Crystal record: Ga5AlAs4Bi2 (P3m1)

Ga5AlAs4Bi2 was derived from Ga5AlAs4Sb2 (P3m1; itself made from GaAs by substitution) by replacing Sb by Bi.

Method
We optimised the atoms and lattice with plane-wave r2SCAN in our DFT code, keeping the symmetry. For comparison we relaxed it with PBEsol (our DFT code).

Computing times, on virtual CPUs of a shared AMD EPYC server
Method | k-points | One run
r2SCAN (our DFT code) | 7×7×1 | 73 s on 1 CPU
PBEsol (our DFT code) | 7×7×1 | 28 s on 1 CPU
HLE17 (VASP) | 7×7×1 | not given
revTPSS (VASP) | 7×7×1 | not given
HSE06 (VASP) | 8×8×1 | not given
CAM-B3LYP+SOC (our DFT code) | 4×4×1 | 10 min on 8 CPUs
One run is the wall time to compute the 12-atom cell from scratch, at fixed geometry with those k-points, plus any analysis of its bands, orbitals and charges, which differs between methods. HSE06 (VASP) takes its exact exchange from every second k-point along each axis. Semilocal runs correct the energies, forces and stresses of CAM-B3LYP+SOC (our DFT code) for a coarse k-mesh, and a single run's time leaves them out.

For the thermal conductivity, force constants were fitted to randomly displaced supercells, with k-meshes of their own, for the phonons' Boltzmann equation with three-phonon, four-phonon and isotope scattering. The crystal is perfect, ordered and at its 0 K volume, and conduction and scattering by electrons are left out. With r2SCAN or PBEsol, half of about 90 measured crystals came within a fifth and nine in ten within a factor of 2, not counting the softest and most anharmonic, for which no value is given. Where a gap was too narrow for Born charges, long-range dipole forces are left out, which in tests changed a value by up to about 10%. A random alloy can conduct several times less than an ordered one, and tens of times less if its masses differ widely.

Properties
Method | Formation energy (eV/atom) | Volume per atom (Å³) | Mean lattice thermal conductivity at 300 K (W/(m K)) | Bulk modulus (GPa)
r2SCAN | −0.253 | 25.68 | 11.3 | n/a
PBEsol | −0.134 | 25.50 | 6.1 | 57

It has no band gap in r2SCAN. The hybrid CAM-B3LYP in the program VASP has no result, as it failed a test of convergence.

Stability
At 0 K, r2SCAN finds no imaginary vibration at the zone centre, though the machine-learned potential PET-OMAD-S finds a vibration that is very soft or unstable.

Structure
{"space_group": "P3m1 (No. 156)", "abc_angstrom": [4.151, 4.151, 20.653], "angles": [90, 90, 120], "sites": [["Al", "1b", 0.3333, 0.6667, 0.828], ["Ga", "1a", 0, 0, 0.3285], ["Ga", "1b", 0.3333, 0.6667, 0.1717], ["Ga", "1a", 0, 0, 0.6723], ["Ga", "1b", 0.3333, 0.6667, 0.4855], ["Ga", "1a", 0, 0, 0.0156], ["As", "1a", 0, 0, 0.1342], ["As", "1b", 0.3333, 0.6667, 0.2916], ["As", "1a", 0, 0, 0.4489], ["As", "1a", 0, 0, 0.7918], ["Bi", "1b", 0.3333, 0.6667, 0.6186], ["Bi", "1b", 0.3333, 0.6667, 0.9613]]}